Computed properties of Al4P3N (Pm-3m)

Al4P3N was built from AlN (Fm-3m) by replacing 75% of the N by P in an ordered pattern.

How was it computed?
The geometry is from r2SCAN (VASP, 520 eV cutoff) under symmetry constraints. Values from PBEsol (VASP) and the machine-learned potential PET-OMAD-S follow a separate relaxation.

Computing times, on virtual CPUs of a shared Intel Xeon server
Method | k-points | One run
r2SCAN (VASP) | 10×10×10 | not given
r2SCAN (GPAW) | 10×10×10 | 2.3 min on 6 CPUs
PBEsol (VASP) | 10×10×10 | not given
LAK (VASP) | 10×10×10 | not given
HSE06 (VASP) | 10×10×10 | not given
HSEsol (VASP) | 5×5×5 | not given
PET-OMAD-S | n/a | under 1 s on 1 CPU
One run is the wall time to compute the 8-atom cell from scratch, at fixed geometry with those k-points, plus any analysis of its bands, orbitals and charges, which differs between methods. HSE06 (VASP) takes its exact exchange from every second k-point along each axis.

A machine-learned potential finds that this structure, once disturbed, distorts and gains at least 451 meV per atom. The formation energy's elemental references include orthorhombic P. The density of states is a broadened average over interpolated bands, and can be 20% or more from the value at the Fermi level itself.

What does the calculation predict?
Property | Method and value
Formation energy (eV/atom) | r2SCAN gives −0.254, PBEsol gives −0.244, PET-OMAD-S gives −0.228
Volume per atom (Å³) | r2SCAN gives 14.24, PBEsol gives 14.26, PET-OMAD-S gives 14.25
Bulk modulus (GPa) | PBEsol gives 124, PET-OMAD-S gives 137
Density of states within 0.4 eV of E_F (states/eV per atom) | r2SCAN gives 0.21, PBEsol gives 0.26

It has no band gap in r2SCAN, and the states at the Fermi level are mainly P p and N p. It has none in HSE06 either. RPA@r2SCAN in the program VASP has no result, as it didn't converge within the allowed steps.

What is known of its stability?
At 0 K, PBEsol finds it unstable, with imaginary vibration at the zone centre (down to 326i cm⁻¹).

Where are the atoms?
The crystal is cubic (Pm-3m). Its primitive cell in fractional coordinates:
a, b, c = 4.848, 4.848, 4.848 Å; α, β, γ = 90°, 90°, 90°
P 0.5 0.5 0.5
P 0.5 0 0
P 0 0.5 0
N 0 0 0.5
Al 0 0 0
Al 0 0.5 0.5
Al 0.5 0 0.5
Al 0.5 0.5 0